Y2VB2 (P42/mnm)

The starting structure is that of Nd2WC2 (P42/mnm), with W replaced by V, C replaced by B, and Nd replaced by Y.

Method
VASP relaxed the atoms and the lattice in PBE, with PBE PAW potentials (B, V_pv, Y_sv), a 520 eV cutoff, Gaussian smearing of 0.1 eV and 5×5×3 k-points along the computed cell's own vectors. The spins are collinear and spin–orbit coupling is left out, so no moment has an orbital part. An atom's moment is the part within a sphere round it, so the atoms' moments needn't add up to the cell's.

Computing times, on virtual CPUs of a shared server
Method | k-points | Work | Runs | Total CPU time
PBE (VASP) | 5×5×3 | 1 cell of 20 atoms, relaxed | 5 | 3.3 h
A total includes any relaxation, mostly from another method's geometry, and further runs for band edges, spin states, other properties or references, whose cells and meshes can differ.

The PBE formation energy is against the pure elements, each relaxed by the same method, and has no fitted corrections. In a test on known compounds, such values lay typically 0.05 eV per atom from measured enthalpies, and over 0.18 in one case of ten. It doesn't show whether the crystal is stable against other compounds.

Results
Net spin moment of the 20-atom cell: PBE gives 0.00 μB
Formation energy: PBE gives −0.063 eV/atom
Volume: PBE gives 17.99 Å³ per atom

In PBE the state given has no atom with a moment of 0.1 μB or more, and no gap or one of under 0.1 eV. Its spins started with sizes of 2.5 μB on V. The crystal was first relaxed from a start with parallel spins, and two other patterns of signs were then tried at that geometry. Both ended with much the same moments as the first. An order that wasn't tried may lie lower. The relaxation kept the symmetry of the atoms and their starting spins. Any distortions of under 0.02 Å were then averaged out.

Structure
The crystal is tetragonal (P42/mnm). Its 20-atom cell in fractional coordinates:
a, b, c = 5.963, 5.963, 10.115 Å; α, β, γ = 90°, 90°, 90°
B 0 0 0.1484
B 0.5 0.5 0.3516
B 0.5 0.5 0.6484
B 0.5 0 0
B 0 0.5 0
B 0 0 0.8516
B 0.5 0 0.5
B 0 0.5 0.5
V 0.1727 0.1727 0
V 0.8273 0.8273 0
V 0.3273 0.6727 0.5
V 0.6727 0.3273 0.5
Y 0.1993 0.1993 0.345
Y 0.8007 0.8007 0.655
Y 0.3007 0.6993 0.845
Y 0.8007 0.8007 0.345
Y 0.1993 0.1993 0.655
Y 0.6993 0.3007 0.155
Y 0.6993 0.3007 0.845
Y 0.3007 0.6993 0.155

Spin moments in μB, in the same order of atoms:
PBE: 0.00 0.00 0.00 0.00 0.00 0.00 0.00 0.00 0.00 0.00 0.00 0.00 0.00 0.00 0.00 0.00 0.00 0.00 0.00 0.00